Computed properties of Pd4ZnAg2 (Immm)

Pd4ZnAg2 was modelled from Pd4Ag3 (Immm) by replacing 33.3% of the Ag by Hg in an ordered pattern, then replacing Hg by Zn.

Method
We optimised the atoms and lattice with plane-wave r2SCAN, keeping the symmetry. For comparison we relaxed it with the hybrid HSE06 and PBEsol.

Computing times, on virtual CPUs of a shared AMD EPYC server
Method | k-points | One run
r2SCAN | 13×13×13 | 2.4 min on 2 CPUs
PBEsol | 13×13×13 | 2.2 min on 1 CPU
HSE06 | 11×11×11 | 52 s on 16 CPUs
PBEsol+DMFT (w2dynamics) | 12×12×12 | not given
One run is the wall time to compute the 7-atom cell from scratch, at fixed geometry with those k-points, plus any analysis of its bands, orbitals and charges, which differs between methods. DMFT's k-points and times are for primitive cells, which can have fewer atoms, and one run covers its bands and all the iterations of its loop.

HSE06 tends to make a metal's bands too wide and its moments too large, so a GGA is often nearer to measurement. The density of states is a broadened average over interpolated bands, and can be 20% or more from the value at the Fermi level itself.

Structure
The crystal is orthorhombic (Immm). Its primitive cell in POSCAR format:
Pd4ZnAg2
1.0
-2.893 0 0
0 3.6287 0
1.4465 -1.8143 -10.2254
Pd Zn Ag
4 1 2
Direct
0.7146 0.7146 0.4292
0.2854 0.2854 0.5708
0.5661 0.5661 0.1321
0.4339 0.4339 0.8679
0 0 0
0.8583 0.8583 0.7166
0.1417 0.1417 0.2834

Properties
Formation energy (eV/atom): r2SCAN gives −0.207, HSE06 gives −0.287, PBEsol gives −0.179
Volume per atom (Å³): r2SCAN gives 15.33, HSE06 gives 15.56, PBEsol gives 14.92
Density of states at E_F (states/eV per atom): r2SCAN gives 0.50, HSE06 gives 0.22, PBEsol gives 0.61

It has no band gap in r2SCAN, and the states at the Fermi level are mainly Pd d. It has none in HSE06 either. The machine-learned potential SevenNet-0 has no result, as it relaxes the crystal to another structure. Dynamical mean-field theory (PBEsol+DMFT in w2dynamics; U = 5.1 eV and J = 0.7 eV on Pd d) describes the paramagnet at 600 K. Such results depend on U and J. The paramagnet is a Fermi liquid. It has a mass enhancement of 1.0 and no large unscreened d moment.